Relaxed structures: LuCuO3

In LuCuO3, one O atom in 24 (next to 2 Cu) was replaced by F or S. All runs used one cell of 40 atoms, in which the atoms and the lattice relaxed.

LuCuO3 (Pnma), relaxed in r2SCAN:
{"group": "Pnma", "cell": {"a": 6.122, "b": 6.879, "c": 5.133}, "sites": [["Cu", "4a", 0, 0, 0], ["Lu", "4c", 0.1035, 0.25, 0.5238], ["O", "4c", 0.0501, 0.75, 0.8726], ["O", "8d", 0.1545, 0.5522, 0.2974]]}

LuCuO3 (Pnma), relaxed in r2SCAN+rVV10:
{"group": "Pnma", "cell": {"a": 6.073, "b": 6.879, "c": 5.105}, "sites": [["Cu", "4a", 0, 0, 0], ["Lu", "4c", 0.1029, 0.25, 0.5252], ["O", "4c", 0.0488, 0.75, 0.8728], ["O", "8d", 0.1571, 0.5523, 0.2983]]}

F substituting for O (next to 2 Cu) in LuCuO3 (Pnma), 1 in 24, spin-polarized, relaxed in r2SCAN:
40
Lattice="-6.0686 0 -5.1768 6.0042 0 -5.1007 0.0322 -6.9749 5.1388" pbc="T T T"
Lu -0.656 -1.732 -7.583
O 0.899 -3.105 -6.681
O 0.942 -0.347 -6.68
O -2.103 -3.098 -6.191
O -2.116 -0.359 -6.2
O 3.933 -0.389 -6.153
O -0.325 -5.231 -5.802
Lu -3.659 -1.74 -5.276
Cu -0.035 -3.483 -5.157
Lu 2.377 -1.748 -5.238
O 0.25 -1.74 -4.502
O 2.046 -3.864 -4.059
O -0.961 -6.585 -3.618
O -0.961 -3.878 -3.618
O -2.728 -1.81 -3.262
O 3.308 -1.678 -3.224
Lu 0.579 -5.231 -2.728
Cu -3.047 -6.957 -2.583
Cu -3.047 -3.505 -2.583
Cu -3.066 -0.111 -2.578
Cu 2.97 -3.377 -2.54
Lu -0.624 -1.755 -2.444
O -3.343 -5.231 -1.926
F 2.73 -5.231 -1.838
O 0.974 -3.14 -1.541
O 0.932 -0.382 -1.542
O -2.083 -3.129 -1.061
O -0.272 -5.231 -0.653
Cu 0.002 -6.971 -0.005
Cu 0.002 -3.491 -0.005
Cu -0.003 -0.005 -0.018
Lu -2.403 -5.231 0.104
Lu 3.676 -5.231 0.236
O 0.283 -1.747 0.637
O -3.958 -6.598 1.042
O 2.078 -6.593 1.055
O 2.078 -3.869 1.055
O -0.964 -6.609 1.529
O -0.964 -3.854 1.529
Lu 0.612 -5.231 2.428

F substituting for O (next to 2 Cu) in LuCuO3 (Pnma), 1 in 24, spin-polarized, relaxed in PBEsol (doubtful):
40
Lattice="-5.99 0 -5.1493 5.9332 0 -5.0815 0.0284 -6.9961 5.1154" pbc="T T T"
Lu -0.632 -1.735 -7.538
O 0.922 -3.114 -6.658
O 0.966 -0.349 -6.662
O -2.044 -3.097 -6.163
O -2.06 -0.355 -6.158
O 3.918 -0.401 -6.129
O -0.32 -5.247 -5.78
Lu -3.608 -1.741 -5.263
Lu 2.354 -1.757 -5.23
Cu -0.034 -3.497 -5.132
O 0.242 -1.75 -4.481
O 2.001 -3.874 -4.048
O -0.977 -6.601 -3.59
O -0.977 -3.893 -3.59
O -2.693 -1.816 -3.251
O 3.269 -1.682 -3.217
Lu 0.567 -5.247 -2.718
Cu -3.012 -6.979 -2.568
Cu -3.012 -3.515 -2.568
Cu -3.022 -0.111 -2.569
Cu 2.94 -3.387 -2.535
Lu -0.604 -1.763 -2.423
O -3.302 -5.247 -1.914
F 2.709 -5.247 -1.822
O 0.994 -3.149 -1.547
O 0.951 -0.384 -1.543
O -2.031 -3.143 -1.042
O -0.257 -5.247 -0.648
Cu 0 -6.995 -0.005
Cu 0 -3.499 -0.005
Cu -0.005 -0.001 -0.016
Lu -2.374 -5.247 0.111
Lu 3.62 -5.247 0.253
O 0.27 -1.748 0.635
O -3.932 -6.62 1.034
O 2.024 -6.616 1.037
O 2.024 -3.878 1.037
O -0.986 -6.629 1.537
O -0.986 -3.865 1.537
Lu 0.592 -5.247 2.404

F substituting for O (next to 2 Cu) in LuCuO3 (Pnma), 1 in 24, spin-polarized, relaxed in r2SCAN+rVV10:
40
Lattice="-6.0095 0 -5.1473 5.9489 0 -5.0754 0.0303 -6.9824 5.1113" pbc="T T T"
Lu -0.641 -1.732 -7.536
O 0.91 -3.108 -6.649
O 0.954 -0.348 -6.647
O -2.063 -3.101 -6.154
O -2.076 -0.359 -6.162
O 3.916 -0.39 -6.118
O -0.313 -5.237 -5.767
Lu -3.619 -1.741 -5.255
Lu 2.36 -1.75 -5.219
Cu -0.034 -3.487 -5.128
O 0.24 -1.743 -4.48
O 2.012 -3.869 -4.045
O -0.966 -6.591 -3.592
O -0.966 -3.883 -3.592
O -2.709 -1.813 -3.243
O 3.27 -1.678 -3.207
Lu 0.571 -5.237 -2.715
Cu -3.019 -6.965 -2.57
Cu -3.019 -3.509 -2.57
Cu -3.031 -0.107 -2.568
Cu 2.949 -3.384 -2.532
Lu -0.61 -1.76 -2.425
O -3.304 -5.237 -1.921
F 2.714 -5.237 -1.829
O 0.984 -3.143 -1.535
O 0.94 -0.383 -1.537
O -2.046 -3.133 -1.05
O -0.258 -5.237 -0.643
Cu 0 -6.979 -0.003
Cu 0 -3.494 -0.003
Cu -0.004 -0.004 -0.017
Lu -2.386 -5.237 0.106
Lu 3.633 -5.237 0.239
O 0.27 -1.748 0.631
O -3.937 -6.604 1.031
O 2.039 -6.6 1.043
O 2.039 -3.873 1.043
O -0.978 -6.615 1.529
O -0.978 -3.858 1.529
Lu 0.597 -5.237 2.41

S substituting for O (next to 2 Cu) in LuCuO3 (Pnma), 1 in 24, relaxed in r2SCAN:
40
Lattice="-6.1154 0 -5.2408 6.0669 0 -5.1808 0.0243 -7.0075 5.2108" pbc="T T T"
Lu -0.677 -1.735 -7.71
O 0.861 -3.134 -6.761
O 0.922 -0.372 -6.784
O -2.172 -3.02 -6.349
O 3.92 -0.484 -6.319
O -2.18 -0.353 -6.282
O -0.322 -5.256 -5.806
Lu -3.711 -1.762 -5.352
Lu 2.38 -1.742 -5.322
Cu 0.001 -3.511 -5.194
Cu -0.018 -0.006 -5.242
O 0.251 -1.75 -4.573
O 2.046 -3.864 -4.165
O -0.898 -6.622 -3.623
O -0.898 -3.889 -3.623
O -2.763 -1.877 -3.343
O 3.328 -1.627 -3.313
Lu 0.632 -5.256 -2.719
Cu 2.938 -3.321 -2.654
Cu -3.153 -0.183 -2.684
Cu -3.141 -3.507 -2.579
Lu -0.653 -1.769 -2.499
S 3.367 -5.256 -1.953
O -3.41 -5.256 -1.936
O 0.946 -3.132 -1.573
O 0.885 -0.37 -1.55
O -2.155 -3.151 -1.071
O -0.283 -5.256 -0.68
Cu -6.066 -7.001 -0.013
Cu 0.007 -3.498 -0.031
Lu -2.422 -5.256 0.111
Lu 3.766 -5.256 0.558
O 0.276 -1.754 0.638
O -4.02 -6.647 1.016
O 2.081 -6.617 1.108
O 2.081 -3.894 1.108
O -0.916 -6.657 1.486
O -0.916 -3.854 1.486
Lu 0.561 -5.256 2.492
Cu 2.974 -7.004 2.662

S substituting for O (next to 2 Cu) in LuCuO3 (Pnma), 1 in 24, relaxed in PBEsol:
40
Lattice="-6.0905 0 -5.2232 6.0441 0 -5.1657 0.0232 -6.9645 5.1945" pbc="T T T"
Lu -0.678 -1.731 -7.682
O 0.944 -0.361 -6.775
O 0.87 -3.113 -6.748
O -2.148 -0.374 -6.253
O 3.906 -0.437 -6.288
O -0.35 -5.223 -5.809
Lu -3.7 -1.756 -5.338
Lu 2.367 -1.726 -5.309
Cu 0.003 -6.954 -5.177
Cu 0.003 -3.493 -5.177
Cu -0.016 -0.004 -5.23
O 0.257 -1.736 -4.547
O 2.02 -3.851 -4.166
O -0.903 -6.581 -3.601
O -0.903 -3.866 -3.601
O -2.747 -1.864 -3.341
O 3.32 -1.618 -3.312
Lu 0.637 -5.223 -2.727
Cu -3.175 -0.18 -2.669
Cu -3.126 -3.483 -2.563
Cu 2.893 -3.302 -2.64
Lu -0.655 -1.752 -2.487
S 3.446 -5.223 -1.957
O -3.402 -5.223 -1.902
O 0.967 -3.121 -1.581
O 0.893 -0.369 -1.554
O -2.125 -3.108 -1.058
O 3.929 -3.045 -1.094
O -0.29 -5.223 -0.695
Cu 0.007 -3.478 -0.035
Lu -2.408 -5.223 0.127
Lu 3.744 -5.223 0.567
O 0.28 -1.746 0.647
O -4.024 -6.596 0.999
O 2.055 -6.575 1.103
O 2.055 -3.872 1.103
O -0.928 -6.616 1.489
O -0.928 -3.831 1.489
Lu 0.572 -5.223 2.467
Cu 2.964 -6.964 2.661

S substituting for O (next to 2 Cu) in LuCuO3 (Pnma), 1 in 24, relaxed in r2SCAN+rVV10:
40
Lattice="-6.0665 0 -5.21 6.0237 0 -5.1566 0.0214 -7.0024 5.1833" pbc="T T T"
Lu -0.665 -1.734 -7.662
O 0.934 -0.374 -6.751
O 0.872 -3.132 -6.727
O -2.137 -3.025 -6.304
O 3.908 -0.477 -6.278
O -2.142 -0.355 -6.245
O -0.313 -5.252 -5.771
Lu -3.678 -1.759 -5.329
Lu 2.367 -1.742 -5.302
Cu 0.001 -6.996 -5.165
Cu 0.001 -3.507 -5.165
Cu -0.014 -0.006 -5.214
O 0.245 -1.749 -4.548
O 2.02 -3.863 -4.151
O -0.902 -6.619 -3.596
O -0.902 -3.885 -3.596
O -2.745 -1.874 -3.324
O 3.3 -1.627 -3.297
Lu 0.627 -5.252 -2.711
Cu -3.132 -0.182 -2.666
Cu -3.116 -3.503 -2.564
Cu 2.913 -3.319 -2.64
Lu -0.643 -1.767 -2.479
S 3.357 -5.252 -1.952
O -3.375 -5.252 -1.928
O 0.956 -3.127 -1.568
O 0.893 -0.369 -1.544
O -2.121 -3.146 -1.062
O -0.272 -5.252 -0.676
Cu 0.007 -3.495 -0.031
Lu -2.404 -5.252 0.115
Lu 3.726 -5.252 0.553
O 0.266 -1.753 0.635
O -4.003 -6.641 1.006
O 2.046 -6.614 1.096
O 2.046 -3.89 1.096
O -0.924 -6.653 1.481
O -0.924 -3.851 1.481
Lu 0.55 -5.252 2.476
Cu 2.95 -7 2.646
